Relaxed structures: TaW3Mo4

Films of TaW3Mo4 with (010) faces were cut to different thicknesses. Each has the bulk's composition, and bare surfaces. Indices refer to the conventional cell of the ordered crystal (Immm). The in-plane lattice was held at the bulk's, and all atoms relaxed.

TaW3Mo4 (Immm), relaxed in PBEsol:
{"group": "Immm", "cell": {"a": 3.158, "b": 4.471, "c": 17.821}, "sites": [["Mo", "4j", 0, 0.5, 0.1254], ["Mo", "4j", 0, 0.5, 0.3728], ["Ta", "2a", 0, 0, 0], ["W", "2c", 0, 0, 0.5], ["W", "4i", 0, 0, 0.2496]]}

The (010) surface of TaW3Mo4 (Immm), 4.5 Å film, relaxed in r2SCAN:
16
Lattice="17.927 0 0 0 3.1761 0 0 0 15.2356" pbc="T T F"
Ta 8.964 1.588 6.326
Mo 6.741 0 6.548
Mo 11.186 0 6.548
W 0 1.588 6.641
W 4.465 1.588 6.644
W 13.462 1.588 6.644
Mo 2.132 0 6.678
Mo 15.795 0 6.678
W 4.498 0 8.591
W 8.964 0 8.595
W 13.429 0 8.591
Mo 6.831 1.588 8.557
Mo 11.096 1.588 8.557
Mo 2.223 1.588 8.687
Mo 15.704 1.588 8.687
Ta 0 0 8.91

The (010) surface of TaW3Mo4 (Immm), 4.5 Å film, relaxed in PBEsol:
16
Lattice="17.8207 0 0 0 3.1581 0 0 0 15.2356" pbc="T T F"
Ta 8.91 1.579 6.338
Mo 6.696 0 6.554
Mo 11.125 0 6.554
W 4.437 1.579 6.642
W 13.383 1.579 6.642
Mo 2.13 0 6.681
Mo 15.691 0 6.681
W 0 1.579 6.651
W 4.473 0 8.593
W 8.91 0 8.585
W 13.348 0 8.593
Mo 6.781 1.579 8.555
Mo 11.04 1.579 8.555
Mo 2.215 1.579 8.681
Mo 15.606 1.579 8.681
Ta 0 0 8.898

The (010) surface of TaW3Mo4 (Immm), 6.7 Å film, relaxed in r2SCAN:
24
Lattice="17.927 0 0 0 3.1761 0 0 0 17.4713" pbc="T T F"
W 0 1.588 6.512
Ta 8.964 1.588 6.496
Mo 2.232 0 6.574
Mo 6.652 0 6.593
Mo 11.275 0 6.593
Mo 15.695 0 6.574
W 4.472 1.588 6.572
W 13.455 1.588 6.572
Ta 0 0 8.736
W 4.455 0 8.736
W 8.964 0 8.736
W 13.472 0 8.736
Mo 2.248 1.588 8.736
Mo 6.72 1.588 8.736
Mo 11.207 1.588 8.736
Mo 15.679 1.588 8.736
Mo 2.232 0 10.897
Mo 6.652 0 10.878
Mo 11.275 0 10.878
Mo 15.695 0 10.897
W 4.472 1.588 10.899
W 13.455 1.588 10.899
W 0 1.588 10.959
Ta 8.964 1.588 10.976

The (010) surface of TaW3Mo4 (Immm), 6.7 Å film, relaxed in PBEsol:
24
Lattice="17.8207 0 0 0 3.1581 0 0 0 17.4713" pbc="T T F"
W 0 1.579 6.531
Ta 8.91 1.579 6.505
Mo 2.224 0 6.589
Mo 6.62 0 6.61
Mo 11.2 0 6.61
Mo 15.597 0 6.589
W 4.446 1.579 6.582
W 13.375 1.579 6.582
Ta 0 0 8.736
W 4.431 0 8.736
W 8.91 0 8.736
W 13.389 0 8.736
Mo 2.237 1.579 8.736
Mo 6.682 1.579 8.736
Mo 11.138 1.579 8.736
Mo 15.584 1.579 8.736
Mo 2.224 0 10.883
Mo 6.62 0 10.861
Mo 11.2 0 10.861
Mo 15.597 0 10.883
W 0 1.579 10.94
W 4.446 1.579 10.889
W 13.375 1.579 10.889
Ta 8.91 1.579 10.967

The (010) surface of TaW3Mo4 (Immm), 8.9 Å film, relaxed in r2SCAN:
32
Lattice="17.927 0 0 0 3.1761 0 0 0 19.7069" pbc="T T F"
Ta 8.964 1.588 6.45
Mo 6.644 0 6.546
Mo 11.283 0 6.546
Mo 2.207 0 6.599
Mo 15.72 0 6.599
W 0 1.588 6.57
W 4.463 1.588 6.583
W 13.464 1.588 6.583
W 4.465 0 8.732
W 8.964 0 8.661
W 13.462 0 8.732
Mo 6.714 1.588 8.681
Mo 11.213 1.588 8.681
Ta 0 0 8.788
Mo 2.263 1.588 8.753
Mo 15.664 1.588 8.753
Ta 8.964 1.588 10.919
Mo 2.25 0 11.026
Mo 6.701 0 10.954
Mo 11.226 0 10.954
Mo 15.677 0 11.026
W 0 1.588 11.046
W 4.499 1.588 10.975
W 13.428 1.588 10.975
W 4.501 0 13.124
W 8.964 0 13.137
W 13.426 0 13.124
Mo 6.757 1.588 13.108
Mo 11.17 1.588 13.108
Mo 2.32 1.588 13.161
Mo 15.607 1.588 13.161
Ta 0 0 13.257

The (010) surface of TaW3Mo4 (Immm), 8.9 Å film, relaxed in PBEsol:
32
Lattice="17.8207 0 0 0 3.1581 0 0 0 19.7069" pbc="T T F"
Ta 8.91 1.579 6.468
Mo 2.197 0 6.62
Mo 6.608 0 6.573
Mo 11.213 0 6.573
Mo 15.624 0 6.62
W 0 1.579 6.589
W 4.434 1.579 6.595
W 13.387 1.579 6.595
W 4.438 0 8.742
W 8.91 0 8.67
W 13.383 0 8.742
Mo 6.674 1.579 8.69
Mo 11.147 1.579 8.69
Ta 0 0 8.793
Mo 2.248 1.579 8.761
Mo 15.573 1.579 8.761
Mo 6.662 0 10.946
Mo 11.158 0 10.946
Ta 8.91 1.579 10.913
Mo 2.237 0 11.017
Mo 15.584 0 11.017
W 0 1.579 11.037
W 4.472 1.579 10.965
W 13.348 1.579 10.965
W 4.476 0 13.112
W 8.91 0 13.118
W 13.344 0 13.112
Mo 2.302 1.579 13.134
Mo 6.713 1.579 13.087
Mo 11.107 1.579 13.087
Mo 15.519 1.579 13.134
Ta 0 0 13.239

The (010) surface of TaW3Mo4 (Immm), 11.2 Å film, relaxed in r2SCAN:
40
Lattice="17.927 0 0 0 3.1761 0 0 0 21.9426" pbc="T T F"
W 0 1.588 6.517
Ta 8.964 1.588 6.457
Mo 2.23 0 6.571
Mo 6.666 0 6.571
Mo 11.261 0 6.571
Mo 15.697 0 6.571
W 4.478 1.588 6.581
W 13.449 1.588 6.581
Ta 0 0 8.733
W 4.472 0 8.727
W 8.964 0 8.703
W 13.455 0 8.727
Mo 2.265 1.588 8.714
Mo 6.726 1.588 8.708
Mo 11.201 1.588 8.708
Mo 15.662 1.588 8.714
Mo 2.252 0 10.971
Mo 6.681 0 10.971
Mo 11.246 0 10.971
Mo 15.675 0 10.971
W 0 1.588 10.971
W 4.487 1.588 10.971
Ta 8.964 1.588 10.971
W 13.44 1.588 10.971
Ta 0 0 13.209
W 4.472 0 13.216
W 8.964 0 13.239
W 13.455 0 13.216
Mo 2.265 1.588 13.229
Mo 6.726 1.588 13.234
Mo 11.201 1.588 13.234
Mo 15.662 1.588 13.229
Mo 2.23 0 15.372
Mo 6.666 0 15.371
Mo 11.261 0 15.371
Mo 15.697 0 15.372
W 0 1.588 15.426
W 4.478 1.588 15.361
W 13.449 1.588 15.361
Ta 8.964 1.588 15.486

The (010) surface of TaW3Mo4 (Immm), 11.2 Å film, relaxed in PBEsol:
40
Lattice="17.8207 0 0 0 3.1581 0 0 0 21.9426" pbc="T T F"
W 0 1.579 6.542
Ta 8.91 1.579 6.48
Mo 2.218 0 6.598
Mo 6.629 0 6.601
Mo 11.192 0 6.601
Mo 15.602 0 6.598
W 4.451 1.579 6.599
W 13.37 1.579 6.599
Ta 0 0 8.747
W 4.446 0 8.741
W 8.91 0 8.717
W 13.375 0 8.741
Mo 2.25 1.579 8.728
Mo 6.686 1.579 8.723
Mo 11.135 1.579 8.723
Mo 15.57 1.579 8.728
Mo 2.239 0 10.971
Mo 6.646 0 10.971
Mo 11.175 0 10.971
Mo 15.581 0 10.971
W 0 1.579 10.971
W 4.461 1.579 10.971
Ta 8.91 1.579 10.971
W 13.36 1.579 10.971
Ta 0 0 13.196
W 4.446 0 13.202
W 8.91 0 13.226
W 13.375 0 13.202
Mo 2.25 1.579 13.214
Mo 6.686 1.579 13.22
Mo 11.135 1.579 13.22
Mo 15.57 1.579 13.214
Mo 2.218 0 15.345
Mo 6.629 0 15.342
Mo 11.192 0 15.342
Mo 15.602 0 15.345
W 4.451 1.579 15.344
W 13.37 1.579 15.344
W 0 1.579 15.4
Ta 8.91 1.579 15.463
